Relaxed structures: Fe2Co4Pd

In Fe2Co4Pd, every Fe atom was replaced by Mn, Ni or Pt. Each began in the structure of Fe2Co4Pd, and the atoms and the lattice relaxed within its symmetry.

Pt2Co4Pd (R3m), held on the lattice of Fe2Co4Pd, spin-polarized, relaxed in PBEsol (VASP):
{"group": "R3m", "cell": {"a": 2.55, "c": 42.433}, "sites": [["Co", "3a", 0, 0, 0.0013], ["Co", "3a", 0, 0, 0.1399], ["Co", "3a", 0, 0, 0.2917], ["Co", "3a", 0, 0, 0.7107], ["Pd", "3a", 0, 0, 0.4254], ["Pt", "3a", 0, 0, 0.5767], ["Pt", "3a", 0, 0, 0.8544]]}
